Relaxed structures from a DFT study of P on Mo's site in MoSe2 (P63/mmc)

They can include metastable forms and reference structures, such as a clean host or a free molecule. Learned potentials proposed many of the starting structures, and made any amorphous part.

A periodic cell (Mo37PSe76, atomic moments summing to 0.8 μB), relaxed in r2SCAN+rVV10:
114
Lattice="-11.5687 -8.5875 0 -13.2214 5.725 0 -6.6107 0 -13.0926" pbc="T T T"
Se -16.426 -7.728 -11.587
Se -18.204 -4.604 -11.588
Se -24.764 -4.774 -11.479
Se -14.83 -4.748 -11.542
Se -26.404 -1.909 -11.516
Se -23.126 -1.909 -11.48
Se -16.497 -1.864 -11.517
Se -13.199 -1.895 -11.482
Se -9.916 -1.891 -11.451
Se -19.843 -1.831 -11.517
Se -14.842 0.95 -11.495
Se -24.776 0.958 -11.49
Se -21.495 0.976 -11.479
Se -18.168 0.972 -11.493
Se -19.865 3.82 -11.476
Se -16.469 3.776 -11.522
Se -21.478 -4.817 -11.434
Se -11.526 0.949 -11.449
Se -8.058 1.044 -11.063
P -17.51 -6.269 -10.052
Mo -14.83 -6.664 -9.879
Mo -16.478 -3.764 -9.88
Mo -19.865 -3.711 -9.852
Mo -18.13 4.691 -9.869
Mo -26.431 -3.813 -9.839
Mo -23.128 -3.812 -9.81
Mo -13.21 -3.814 -9.838
Mo -24.788 -0.954 -9.83
Mo -11.575 -0.955 -9.792
Mo -21.482 -0.929 -9.823
Mo -18.163 -0.941 -9.841
Mo -14.864 -0.948 -9.829
Mo -23.152 1.907 -9.81
Mo -19.825 1.912 -9.826
Mo -16.493 1.9 -9.838
Mo -13.221 1.902 -9.815
Mo -8.285 -1.017 -9.746
Mo -9.972 1.878 -9.694
Se -16.624 -7.677 -8.319
Se -18.226 -4.779 -8.302
Se -14.873 -4.773 -8.191
Se -11.58 -4.779 -8.163
Se -26.461 -1.901 -8.179
Se -23.135 -1.893 -8.163
Se -19.82 -1.856 -8.162
Se -16.519 -1.914 -8.178
Se -13.235 -1.924 -8.158
Se -14.872 0.947 -8.16
Se -21.482 0.965 -8.16
Se -18.158 0.958 -8.178
Se -19.797 3.799 -8.16
Se -16.493 3.803 -8.175
Se -13.221 3.827 -8.166
Se -21.47 -4.734 -8.141
Se -9.952 -1.944 -8.111
Se -11.648 0.931 -8.099
Se -8.412 0.882 -8.011
Se -18.177 -6.68 -4.935
Se -14.878 -6.681 -4.938
Se -11.569 -6.678 -4.938
Se -23.139 -3.817 -4.935
Se -19.829 -3.818 -4.939
Se -16.529 -3.821 -4.938
Se -13.223 -3.817 -4.935
Se -9.916 -3.817 -4.938
Se -21.484 -0.955 -4.94
Se -18.177 -0.955 -4.939
Se -14.874 -0.954 -4.935
Se -11.571 -0.954 -4.935
Se -8.261 -0.955 -4.938
Se -4.955 -0.95 -4.937
Se -19.829 1.909 -4.94
Se -16.525 1.911 -4.935
Se -13.225 1.912 -4.932
Se -9.918 1.909 -4.937
Se -14.874 4.771 -4.935
Mo -13.222 -7.632 -3.28
Mo -21.484 -4.769 -3.277
Mo -18.178 -4.772 -3.275
Mo -14.875 -4.774 -3.276
Mo -11.568 -4.771 -3.277
Mo -8.26 -4.77 -3.283
Mo -23.137 -1.907 -3.278
Mo -19.83 -1.908 -3.281
Mo -16.526 -1.91 -3.278
Mo -13.222 -1.908 -3.275
Mo -9.914 -1.907 -3.28
Mo -6.607 -1.908 -3.279
Mo -18.177 0.955 -3.28
Mo -14.875 0.955 -3.274
Mo -11.569 0.956 -3.276
Mo -8.262 0.954 -3.28
Mo -4.956 0.955 -3.273
Mo -16.525 3.82 -3.274
Mo -13.224 3.819 -3.272
Se -14.869 -6.681 -1.613
Se -11.57 -6.679 -1.619
Se -23.137 -3.815 -1.617
Se -19.831 -3.816 -1.619
Se -16.526 -3.818 -1.616
Se -13.223 -3.818 -1.618
Se -9.912 -3.816 -1.624
Se -6.608 -3.816 -1.622
Se -21.482 -0.952 -1.624
Se -18.178 -0.955 -1.621
Se -14.876 -0.955 -1.617
Se -11.567 -0.954 -1.618
Se -8.261 -0.954 -1.621
Se -4.958 -0.954 -1.615
Se -16.527 1.91 -1.617
Se -13.222 1.909 -1.615
Se -9.915 1.908 -1.62
Se -6.612 1.907 -1.616
Se -14.875 4.779 -1.611

A periodic cell (Mo37PSe76, charge -1), relaxed in r2SCAN+rVV10:
114
Lattice="-11.5687 -8.5875 0 -13.2214 5.725 0 -6.6107 0 -13.0926" pbc="T T T"
Se -16.414 -7.754 -11.574
Se -18.216 -4.637 -11.573
Se -24.762 -4.799 -11.477
Se -21.48 -4.831 -11.453
Se -14.845 -4.77 -11.53
Se -26.396 -1.934 -11.512
Se -23.121 -1.92 -11.48
Se -16.511 -1.886 -11.512
Se -13.208 -1.919 -11.477
Se -19.848 -1.844 -11.514
Se -24.782 0.941 -11.488
Se -14.849 0.922 -11.489
Se -21.495 0.973 -11.479
Se -18.174 0.963 -11.483
Se -19.872 3.83 -11.452
Se -16.463 3.753 -11.516
Se -9.915 -1.899 -11.447
Se -11.544 0.93 -11.448
Se -8.07 1.05 -11.061
P -17.516 -6.311 -10.029
Mo -14.816 -6.695 -9.873
Mo -16.5 -3.786 -9.871
Mo -19.868 -3.733 -9.857
Mo -18.111 4.676 -9.859
Mo -26.423 -3.836 -9.836
Mo -23.122 -3.83 -9.818
Mo -13.217 -3.835 -9.834
Mo -24.785 -0.972 -9.83
Mo -18.173 -0.953 -9.837
Mo -14.874 -0.976 -9.824
Mo -11.582 -0.977 -9.787
Mo -21.483 -0.93 -9.825
Mo -23.157 1.896 -9.812
Mo -19.832 1.907 -9.818
Mo -16.492 1.879 -9.83
Mo -13.226 1.875 -9.813
Mo -8.304 -1.008 -9.724
Mo -9.969 1.881 -9.724
Se -16.59 -7.698 -8.308
Se -18.256 -4.822 -8.308
Se -21.47 -4.758 -8.153
Se -14.883 -4.795 -8.189
Se -11.583 -4.798 -8.164
Se -26.447 -1.926 -8.175
Se -23.131 -1.911 -8.168
Se -19.831 -1.873 -8.165
Se -16.535 -1.934 -8.171
Se -13.241 -1.945 -8.154
Se -18.165 0.946 -8.174
Se -14.873 0.921 -8.156
Se -21.488 0.961 -8.156
Se -19.801 3.803 -8.155
Se -16.482 3.778 -8.167
Se -13.21 3.803 -8.167
Se -9.963 -1.96 -8.108
Se -11.622 0.92 -8.109
Se -8.429 0.844 -7.958
Se -18.176 -6.679 -4.938
Se -14.876 -6.679 -4.938
Se -11.567 -6.677 -4.938
Se -23.137 -3.816 -4.935
Se -19.828 -3.817 -4.94
Se -16.527 -3.819 -4.939
Se -13.221 -3.815 -4.935
Se -9.914 -3.816 -4.938
Se -21.483 -0.953 -4.939
Se -18.175 -0.952 -4.94
Se -14.871 -0.952 -4.936
Se -11.568 -0.951 -4.937
Se -8.259 -0.955 -4.942
Se -4.954 -0.949 -4.937
Se -19.828 1.912 -4.94
Se -16.524 1.913 -4.935
Se -13.222 1.914 -4.934
Se -9.916 1.913 -4.94
Se -14.872 4.773 -4.935
Mo -13.22 -7.63 -3.278
Mo -21.483 -4.768 -3.275
Mo -18.177 -4.771 -3.277
Mo -14.873 -4.772 -3.277
Mo -11.567 -4.769 -3.277
Mo -8.259 -4.768 -3.281
Mo -23.136 -1.906 -3.277
Mo -19.828 -1.906 -3.281
Mo -16.524 -1.909 -3.28
Mo -13.22 -1.906 -3.276
Mo -9.912 -1.906 -3.28
Mo -6.607 -1.906 -3.276
Mo -18.176 0.957 -3.279
Mo -14.873 0.957 -3.276
Mo -11.567 0.959 -3.278
Mo -8.263 0.955 -3.283
Mo -4.955 0.957 -3.273
Mo -16.523 3.822 -3.274
Mo -13.222 3.822 -3.272
Se -14.869 -6.679 -1.612
Se -11.568 -6.678 -1.617
Se -23.135 -3.814 -1.615
Se -19.828 -3.814 -1.619
Se -16.525 -3.816 -1.618
Se -13.221 -3.815 -1.617
Se -9.911 -3.814 -1.622
Se -6.607 -3.815 -1.619
Se -21.48 -0.951 -1.622
Se -18.176 -0.953 -1.621
Se -14.874 -0.952 -1.618
Se -11.565 -0.951 -1.619
Se -8.261 -0.952 -1.62
Se -4.955 -0.951 -1.614
Se -16.525 1.912 -1.616
Se -13.22 1.911 -1.615
Se -9.913 1.909 -1.62
Se -6.611 1.908 -1.617
Se -14.873 4.78 -1.61

A periodic cell (Mo37PSe76, charge -2, atomic moments summing to 0.8 μB), relaxed in r2SCAN+rVV10:
114
Lattice="-11.5687 -8.5875 0 -13.2214 5.725 0 -6.6107 0 -13.0926" pbc="T T T"
Se -16.448 -7.714 -11.501
Se -24.761 -4.78 -11.476
Se -21.463 -4.796 -11.455
Se -14.876 -4.775 -11.487
Se -18.214 -4.662 -11.503
Se -26.408 -1.921 -11.484
Se -23.116 -1.907 -11.474
Se -16.523 -1.881 -11.482
Se -13.235 -1.921 -11.478
Se -9.949 -1.922 -11.48
Se -19.834 -1.838 -11.493
Se -24.8 0.944 -11.479
Se -14.868 0.946 -11.486
Se -11.596 0.933 -11.479
Se -21.493 0.985 -11.476
Se -18.177 0.984 -11.477
Se -19.845 3.85 -11.455
Se -16.469 3.787 -11.497
Se -8.29 0.938 -11.407
Mo -14.822 -6.697 -9.822
P -17.553 -6.318 -9.846
Mo -26.412 -3.827 -9.819
Mo -23.117 -3.819 -9.817
Mo -16.518 -3.768 -9.823
Mo -13.227 -3.827 -9.818
Mo -19.855 -3.715 -9.821
Mo -24.774 -0.962 -9.818
Mo -11.595 -0.972 -9.813
Mo -8.325 -0.984 -9.806
Mo -21.479 -0.916 -9.817
Mo -18.173 -0.919 -9.819
Mo -14.873 -0.947 -9.818
Mo -23.167 1.902 -9.816
Mo -19.833 1.931 -9.817
Mo -16.499 1.905 -9.819
Mo -13.236 1.892 -9.817
Mo -9.97 1.869 -9.807
Mo -18.1 4.698 -9.822
Se -16.468 -7.706 -8.162
Se -21.461 -4.787 -8.176
Se -14.88 -4.778 -8.156
Se -11.58 -4.783 -8.156
Se -18.216 -4.685 -8.16
Se -26.413 -1.92 -8.155
Se -23.117 -1.906 -8.161
Se -16.526 -1.886 -8.158
Se -13.239 -1.923 -8.155
Se -8.329 0.916 -8.16
Se -21.492 0.984 -8.158
Se -18.175 0.982 -8.16
Se -19.836 3.847 -8.175
Se -13.193 3.809 -8.159
Se -9.954 -1.929 -8.146
Se -19.831 -1.842 -8.146
Se -14.87 0.946 -8.15
Se -11.604 0.932 -8.147
Se -16.471 3.79 -8.142
Se -18.179 -6.68 -4.937
Se -14.874 -6.68 -4.931
Se -11.57 -6.68 -4.929
Se -23.138 -3.817 -4.933
Se -19.833 -3.817 -4.936
Se -16.526 -3.818 -4.933
Se -13.221 -3.817 -4.93
Se -9.917 -3.818 -4.933
Se -21.486 -0.955 -4.933
Se -18.178 -0.954 -4.933
Se -14.872 -0.954 -4.931
Se -11.57 -0.955 -4.935
Se -8.263 -0.952 -4.943
Se -4.956 -0.952 -4.935
Se -19.831 1.909 -4.935
Se -16.526 1.91 -4.931
Se -13.222 1.912 -4.932
Se -9.915 1.908 -4.942
Se -14.874 4.774 -4.93
Mo -13.223 -7.633 -3.267
Mo -21.485 -4.771 -3.273
Mo -18.179 -4.77 -3.275
Mo -14.874 -4.772 -3.27
Mo -11.568 -4.771 -3.269
Mo -8.262 -4.77 -3.274
Mo -23.136 -1.908 -3.27
Mo -19.832 -1.908 -3.274
Mo -16.526 -1.91 -3.272
Mo -13.221 -1.909 -3.27
Mo -9.914 -1.907 -3.276
Mo -6.61 -1.906 -3.275
Mo -18.178 0.956 -3.273
Mo -14.873 0.956 -3.271
Mo -11.567 0.956 -3.276
Mo -8.263 0.953 -3.28
Mo -4.956 0.955 -3.271
Mo -16.525 3.819 -3.27
Mo -13.221 3.819 -3.27
Se -14.873 -6.68 -1.603
Se -11.569 -6.68 -1.606
Se -23.136 -3.816 -1.609
Se -19.831 -3.817 -1.614
Se -16.527 -3.818 -1.61
Se -13.221 -3.817 -1.608
Se -9.914 -3.815 -1.613
Se -6.61 -3.815 -1.614
Se -21.484 -0.953 -1.612
Se -18.178 -0.954 -1.614
Se -14.874 -0.954 -1.611
Se -11.566 -0.952 -1.614
Se -8.262 -0.953 -1.616
Se -4.959 -0.953 -1.611
Se -16.526 1.91 -1.611
Se -13.219 1.909 -1.61
Se -9.914 1.907 -1.616
Se -6.613 1.908 -1.615
Se -14.875 4.774 -1.603

A periodic cell (Mo17PSe36, charge +1, atomic moments summing to 1.8 μB), relaxed in r2SCAN+rVV10:
54
Lattice="9.916 0 0 4.958 8.5875 0 0 0 13.0926" pbc="T T T"
Se 4.969 0.942 1.548
Se 3.284 3.807 1.62
Se 6.616 3.826 1.615
Se 4.966 6.678 1.614
Se 8.299 6.703 1.561
Se 11.556 6.701 1.55
Se 1.659 0.934 1.681
Se 8.269 0.956 1.68
Se 9.903 3.839 1.682
Mo 3.402 1.879 3.267
Mo 6.515 1.898 3.268
P 9.933 1.934 3.294
Mo 4.946 4.76 3.266
Mo 8.228 4.862 3.268
Mo 11.59 4.87 3.265
Mo 6.668 7.558 3.266
Mo 9.93 7.646 3.267
Mo 13.166 7.557 3.263
Se 1.666 0.928 4.863
Se 8.265 0.953 4.861
Se 3.284 3.808 4.912
Se 6.616 3.825 4.917
Se 9.904 3.843 4.863
Se 4.965 6.678 4.916
Se 4.969 0.94 4.986
Se 8.299 6.702 4.973
Se 11.559 6.701 4.982
Se 3.304 1.905 8.16
Se 6.611 1.905 8.159
Se 9.915 1.906 8.16
Se 4.956 4.768 8.164
Se 8.264 4.768 8.16
Se 11.566 4.767 8.159
Se 6.609 7.633 8.162
Se 9.916 7.633 8.166
Se 13.222 7.634 8.16
Mo 1.656 0.958 9.817
Mo 4.963 0.962 9.818
Mo 8.268 0.958 9.817
Mo 3.307 3.819 9.818
Mo 6.616 3.819 9.816
Mo 9.92 3.82 9.817
Mo 4.962 6.685 9.819
Mo 8.265 6.682 9.818
Mo 11.576 6.682 9.817
Se 3.3 1.907 11.476
Se 6.613 1.907 11.475
Se 9.914 1.907 11.473
Se 4.955 4.77 11.471
Se 8.262 4.768 11.473
Se 11.565 4.77 11.474
Se 6.609 7.636 11.475
Se 9.916 7.633 11.469
Se 13.219 7.636 11.476

A periodic cell (Mo17PSe36, charge +1, atomic moments summing to 1.8 μB), relaxed in r2SCAN+rVV10:
54
Lattice="9.916 0 0 4.958 8.5875 0 0 0 13.0926" pbc="T T T"
Se 4.943 0.962 1.519
Se 8.272 6.729 1.542
Se 11.528 6.721 1.523
Se 8.24 0.976 1.644
Se 3.262 3.829 1.581
Se 6.606 3.854 1.577
Se 4.956 6.705 1.573
Se 1.615 0.968 1.704
Se 9.876 3.841 1.701
Mo 3.375 1.903 3.233
Mo 6.501 1.921 3.217
Mo 4.926 4.785 3.227
Mo 8.21 4.885 3.248
Mo 11.565 4.891 3.235
Mo 13.15 7.588 3.208
Mo 9.91 7.67 3.24
Mo 6.648 7.587 3.255
P 9.957 1.969 3.49
Se 8.229 0.967 4.844
Se 1.679 0.943 4.896
Se 3.269 3.838 4.875
Se 6.592 3.844 4.879
Se 9.887 3.91 4.896
Se 4.939 6.695 4.876
Se 11.549 6.734 4.944
Se 4.957 0.968 4.951
Se 8.284 6.727 4.953
Se 3.311 1.908 8.172
Se 6.614 1.906 8.172
Se 9.918 1.905 8.168
Se 4.96 4.768 8.176
Se 8.265 4.768 8.171
Se 11.573 4.769 8.171
Se 6.612 7.63 8.172
Se 9.921 7.634 8.176
Se 13.226 7.633 8.172
Mo 1.66 0.958 9.824
Mo 4.966 0.961 9.831
Mo 8.272 0.959 9.828
Mo 3.311 3.819 9.832
Mo 6.62 3.819 9.831
Mo 9.924 3.82 9.825
Mo 4.966 6.686 9.832
Mo 8.27 6.683 9.829
Mo 11.58 6.683 9.831
Se 3.301 1.905 11.486
Se 6.618 1.906 11.488
Se 9.92 1.907 11.481
Se 4.959 4.77 11.484
Se 8.27 4.768 11.484
Se 11.566 4.769 11.485
Se 6.614 7.64 11.484
Se 9.919 7.633 11.481
Se 13.223 7.638 11.488

A periodic cell (Mo17PSe36, charge -2, atomic moments summing to 0.7 μB), relaxed in r2SCAN+rVV10:
54
Lattice="9.916 0 0 4.958 8.5875 0 0 0 13.0926" pbc="T T T"
Se 1.658 0.926 1.65
Se 4.964 0.947 1.561
Se 3.291 3.81 1.62
Se 6.612 3.821 1.624
Se 4.961 6.673 1.628
Se 8.289 6.696 1.593
Se 11.563 6.693 1.571
Se 8.263 0.949 1.669
Se 9.899 3.841 1.651
P 9.985 1.964 3.239
Mo 3.375 1.887 3.267
Mo 6.523 1.904 3.271
Mo 4.947 4.759 3.269
Mo 8.245 4.833 3.267
Mo 11.581 4.836 3.269
Mo 6.654 7.579 3.267
Mo 9.925 7.642 3.268
Mo 13.176 7.558 3.275
Se 1.659 0.926 4.875
Se 8.249 0.939 4.891
Se 3.29 3.808 4.916
Se 6.615 3.823 4.912
Se 9.898 3.833 4.878
Se 4.965 6.671 4.914
Se 8.289 6.694 4.941
Se 4.962 0.945 4.974
Se 11.559 6.687 4.968
Se 3.302 1.904 8.134
Se 6.613 1.903 8.13
Se 9.914 1.907 8.134
Se 4.956 4.771 8.132
Se 8.263 4.766 8.134
Se 11.564 4.766 8.134
Se 6.606 7.629 8.133
Se 9.915 7.634 8.136
Se 13.221 7.637 8.129
Mo 1.655 0.955 9.795
Mo 4.963 0.96 9.798
Mo 8.267 0.956 9.796
Mo 3.308 3.818 9.796
Mo 6.612 3.815 9.794
Mo 9.918 3.819 9.799
Mo 4.958 6.682 9.798
Mo 8.265 6.681 9.796
Mo 11.576 6.681 9.794
Se 3.3 1.904 11.458
Se 6.614 1.903 11.462
Se 9.915 1.905 11.459
Se 4.958 4.767 11.459
Se 8.257 4.767 11.457
Se 11.567 4.769 11.457
Se 6.608 7.633 11.458
Se 9.918 7.631 11.455
Se 13.219 7.636 11.46

A periodic cell (Mo17PSe36, charge +1, net moment 2 μB), relaxed in HSE06:
54
Lattice="9.916 0 0 4.958 8.5875 0 0 0 13.0926" pbc="T T T"
Se 1.752 0.861 1.552
Se 4.998 0.955 1.633
Se 3.342 3.84 1.608
Se 9.884 3.954 1.554
Se 8.318 6.714 1.587
Se 11.589 6.719 1.637
Se 6.617 3.783 1.67
Se 4.93 6.698 1.671
Se 8.454 1.065 2.102
P 10.6 2.303 3.088
Mo 8.243 4.848 3.248
Mo 6.666 7.575 3.247
Mo 3.345 1.928 3.256
Mo 4.972 4.774 3.283
Mo 11.602 4.791 3.256
Mo 9.916 7.637 3.292
Mo 6.508 1.897 3.377
Mo 13.161 7.547 3.379
Se 1.589 0.904 4.807
Se 9.838 3.783 4.807
Se 3.31 3.821 4.918
Se 6.623 3.845 4.93
Se 4.989 6.67 4.93
Se 8.278 6.691 4.938
Se 4.871 0.94 4.985
Se 8.116 0.864 5.031
Se 11.508 6.611 4.98
Se 3.3 1.909 8.169
Se 6.614 1.906 8.166
Se 9.918 1.91 8.171
Se 4.958 4.771 8.169
Se 8.268 4.77 8.171
Se 11.566 4.766 8.169
Se 6.611 7.637 8.172
Se 9.915 7.633 8.171
Se 13.222 7.637 8.166
Mo 1.655 0.96 9.808
Mo 4.963 0.96 9.801
Mo 8.268 0.958 9.801
Mo 3.31 3.821 9.803
Mo 6.616 3.818 9.802
Mo 9.921 3.819 9.808
Mo 4.961 6.685 9.803
Mo 8.268 6.684 9.805
Mo 11.575 6.683 9.801
Se 3.308 1.91 11.438
Se 6.614 1.906 11.439
Se 9.912 1.906 11.443
Se 4.96 4.771 11.437
Se 8.26 4.769 11.439
Se 11.573 4.773 11.437
Se 6.609 7.633 11.439
Se 9.921 7.636 11.435
Se 13.22 7.637 11.439

A periodic cell (Mo17PSe36, net moment 1 μB), relaxed in HSE06:
54
Lattice="9.916 0 0 4.958 8.5875 0 0 0 13.0926" pbc="T T T"
Se 1.748 0.86 1.529
Se 9.886 3.962 1.53
Se 5.011 0.956 1.63
Se 3.342 3.836 1.591
Se 8.317 6.717 1.556
Se 11.594 6.727 1.632
Se 6.625 3.772 1.67
Se 4.926 6.697 1.657
Se 8.462 1.059 2.063
P 10.572 2.297 3.048
Mo 3.342 1.921 3.23
Mo 11.6 4.796 3.229
Mo 8.242 4.871 3.229
Mo 6.667 7.56 3.225
Mo 4.971 4.773 3.269
Mo 9.907 7.634 3.279
Mo 6.534 1.883 3.375
Mo 13.177 7.57 3.362
Se 1.567 0.903 4.766
Se 9.841 3.784 4.774
Se 3.304 3.816 4.89
Se 6.631 3.843 4.911
Se 4.989 6.672 4.911
Se 8.278 6.697 4.932
Se 4.873 0.941 4.961
Se 11.522 6.622 4.954
Se 8.075 0.846 5.092
Se 3.303 1.91 8.185
Se 6.609 1.912 8.182
Se 9.918 1.91 8.183
Se 4.96 4.772 8.187
Se 8.267 4.771 8.188
Se 11.568 4.767 8.185
Se 6.612 7.635 8.189
Se 9.915 7.635 8.187
Se 13.224 7.63 8.182
Mo 1.656 0.96 9.824
Mo 4.963 0.961 9.82
Mo 8.267 0.958 9.813
Mo 3.311 3.821 9.821
Mo 6.615 3.819 9.823
Mo 9.921 3.819 9.824
Mo 4.962 6.683 9.824
Mo 8.269 6.684 9.825
Mo 11.575 6.684 9.819
Se 3.308 1.91 11.456
Se 6.616 1.905 11.457
Se 9.911 1.905 11.457
Se 4.96 4.77 11.458
Se 8.263 4.769 11.457
Se 11.572 4.773 11.455
Se 6.61 7.635 11.457
Se 9.922 7.636 11.454
Se 13.22 7.64 11.457

A periodic cell (Mo17PSe36, charge -1), relaxed in HSE06:
54
Lattice="9.916 0 0 4.958 8.5875 0 0 0 13.0926" pbc="T T T"
Se 1.743 0.845 1.534
Se 9.877 3.936 1.538
Se 5.008 0.943 1.617
Se 3.321 3.815 1.596
Se 8.309 6.695 1.579
Se 11.596 6.713 1.625
Se 6.612 3.766 1.652
Se 4.922 6.684 1.652
Se 8.469 1.059 2.076
P 10.567 2.276 3.063
Mo 3.341 1.888 3.229
Mo 8.24 4.824 3.221
Mo 11.575 4.788 3.229
Mo 6.654 7.566 3.218
Mo 6.539 1.884 3.35
Mo 4.959 4.754 3.256
Mo 9.916 7.623 3.27
Mo 13.18 7.563 3.355
Se 1.573 0.885 4.762
Se 9.827 3.757 4.765
Se 3.294 3.799 4.88
Se 6.619 3.831 4.894
Se 11.526 6.621 4.945
Se 4.988 6.655 4.896
Se 8.277 6.677 4.897
Se 4.901 0.93 4.95
Se 8.074 0.829 5.116
Se 3.297 1.91 8.167
Se 6.605 1.914 8.163
Se 9.913 1.911 8.166
Se 4.954 4.774 8.171
Se 8.26 4.772 8.172
Se 11.561 4.769 8.168
Se 6.606 7.636 8.173
Se 9.909 7.636 8.169
Se 13.22 7.633 8.162
Mo 1.651 0.961 9.808
Mo 4.959 0.963 9.803
Mo 8.261 0.959 9.797
Mo 3.304 3.822 9.804
Mo 6.61 3.82 9.809
Mo 9.916 3.821 9.809
Mo 4.955 6.685 9.81
Mo 8.264 6.685 9.81
Mo 11.571 6.686 9.802
Se 3.303 1.911 11.441
Se 6.611 1.905 11.444
Se 9.905 1.907 11.442
Se 4.953 4.772 11.445
Se 8.258 4.77 11.444
Se 11.566 4.775 11.44
Se 6.604 7.636 11.445
Se 9.917 7.638 11.441
Se 13.214 7.642 11.443

A periodic cell (Mo17PSe36, charge -2, net moment 1 μB), relaxed in HSE06:
54
Lattice="9.916 0 0 4.958 8.5875 0 0 0 13.0926" pbc="T T T"
Se 1.715 0.885 1.601
Se 4.964 0.957 1.612
Se 3.315 3.824 1.633
Se 9.885 3.914 1.601
Se 8.306 6.711 1.609
Se 11.573 6.686 1.621
Se 8.257 0.949 1.716
Se 6.632 3.805 1.662
Se 4.959 6.698 1.663
P 10.533 2.27 3.246
Mo 3.34 1.895 3.267
Mo 6.558 1.88 3.283
Mo 4.965 4.771 3.273
Mo 11.568 4.801 3.269
Mo 8.265 4.852 3.268
Mo 6.677 7.593 3.269
Mo 9.934 7.649 3.274
Mo 13.177 7.599 3.287
Se 1.697 0.892 4.916
Se 8.209 0.917 4.918
Se 4.951 0.955 4.938
Se 3.31 3.821 4.906
Se 6.635 3.813 4.886
Se 9.879 3.89 4.919
Se 4.966 6.694 4.889
Se 8.305 6.706 4.931
Se 11.563 6.673 4.931
Se 3.313 1.914 8.179
Se 6.621 1.91 8.174
Se 9.922 1.913 8.178
Se 4.967 4.777 8.181
Se 8.271 4.775 8.179
Se 11.576 4.774 8.179
Se 6.616 7.639 8.18
Se 9.924 7.641 8.181
Se 13.229 7.643 8.172
Mo 1.664 0.962 9.818
Mo 4.971 0.966 9.819
Mo 8.271 0.96 9.816
Mo 3.316 3.825 9.817
Mo 6.623 3.821 9.818
Mo 9.927 3.826 9.819
Mo 4.966 6.691 9.819
Mo 8.273 6.687 9.818
Mo 11.584 6.688 9.816
Se 3.312 1.913 11.456
Se 6.623 1.909 11.462
Se 9.921 1.912 11.457
Se 4.967 4.776 11.456
Se 8.27 4.774 11.456
Se 11.578 4.776 11.456
Se 6.617 7.639 11.457
Se 9.927 7.638 11.454
Se 13.227 7.643 11.461

A periodic cell (Mo17PSe36, charge -3), relaxed in HSE06:
54
Lattice="9.916 0 0 4.958 8.5875 0 0 0 13.0926" pbc="T T T"
Se 1.694 0.917 1.624
Se 4.972 0.945 1.612
Se 8.225 0.927 1.623
Se 9.908 3.881 1.62
Se 11.567 6.7 1.622
Se 3.291 3.809 1.675
Se 6.61 3.819 1.674
Se 4.96 6.675 1.679
Se 8.276 6.691 1.65
P 9.922 1.922 2.881
Mo 3.372 1.877 3.298
Mo 6.538 1.902 3.301
Mo 4.947 4.76 3.296
Mo 8.253 4.817 3.294
Mo 11.57 4.838 3.296
Mo 6.644 7.596 3.298
Mo 9.927 7.643 3.293
Mo 13.183 7.573 3.306
Se 1.69 0.927 4.909
Se 3.281 3.804 4.914
Se 6.621 3.82 4.913
Se 9.911 3.848 4.9
Se 4.964 6.679 4.918
Se 8.284 6.69 4.931
Se 4.969 0.942 4.969
Se 8.201 0.914 4.955
Se 11.56 6.691 4.963
Se 3.305 1.906 8.146
Se 6.614 1.907 8.145
Se 9.916 1.911 8.146
Se 4.959 4.774 8.144
Se 8.264 4.767 8.146
Se 11.566 4.768 8.145
Se 6.608 7.63 8.147
Se 9.916 7.634 8.15
Se 13.225 7.64 8.143
Mo 1.658 0.957 9.787
Mo 4.963 0.961 9.792
Mo 8.268 0.959 9.789
Mo 3.312 3.819 9.791
Mo 6.612 3.819 9.791
Mo 9.918 3.822 9.792
Mo 4.959 6.681 9.795
Mo 8.267 6.677 9.79
Mo 11.577 6.681 9.786
Se 3.304 1.906 11.43
Se 6.614 1.906 11.433
Se 9.918 1.908 11.43
Se 4.959 4.769 11.436
Se 8.259 4.768 11.432
Se 11.571 4.771 11.429
Se 6.612 7.633 11.428
Se 9.92 7.63 11.428
Se 13.22 7.635 11.43

A periodic cell (Mo17PSe36, charge +1), relaxed in HSE06:
54
Lattice="9.916 0 0 4.958 8.5875 0 0 0 13.0926" pbc="T T T"
Se 1.749 0.859 1.53
Se 9.881 3.98 1.53
Se 5.018 0.961 1.647
Se 3.357 3.839 1.586
Se 8.321 6.727 1.557
Se 11.587 6.718 1.631
Se 6.643 3.764 1.7
Se 4.937 6.681 1.654
Se 8.457 1.028 2.065
P 10.569 2.305 3.033
Mo 3.332 1.944 3.232
Mo 11.615 4.789 3.233
Mo 8.251 4.895 3.246
Mo 6.665 7.549 3.235
Mo 4.976 4.763 3.286
Mo 13.181 7.548 3.347
Mo 9.905 7.636 3.29
Mo 6.521 1.863 3.425
Se 1.537 0.897 4.769
Se 9.851 3.807 4.784
Se 3.305 3.817 4.909
Se 6.649 3.851 4.938
Se 4.988 6.668 4.924
Se 4.826 0.941 4.978
Se 11.528 6.624 4.966
Se 8.28 6.709 4.953
Se 8.074 0.858 5.073
Se 3.303 1.911 8.179
Se 6.61 1.906 8.172
Se 9.918 1.911 8.177
Se 4.96 4.77 8.18
Se 8.269 4.771 8.18
Se 11.566 4.766 8.179
Se 6.61 7.636 8.182
Se 9.916 7.636 8.18
Se 13.225 7.632 8.177
Mo 1.655 0.962 9.816
Mo 4.963 0.962 9.811
Mo 8.267 0.957 9.806
Mo 3.311 3.821 9.813
Mo 6.617 3.817 9.811
Mo 9.921 3.819 9.818
Mo 4.963 6.683 9.816
Mo 8.269 6.684 9.814
Mo 11.575 6.684 9.811
Se 3.309 1.91 11.447
Se 6.616 1.905 11.447
Se 9.91 1.906 11.449
Se 4.962 4.769 11.448
Se 8.26 4.769 11.446
Se 11.572 4.774 11.446
Se 6.611 7.634 11.447
Se 9.921 7.636 11.444
Se 13.22 7.638 11.449
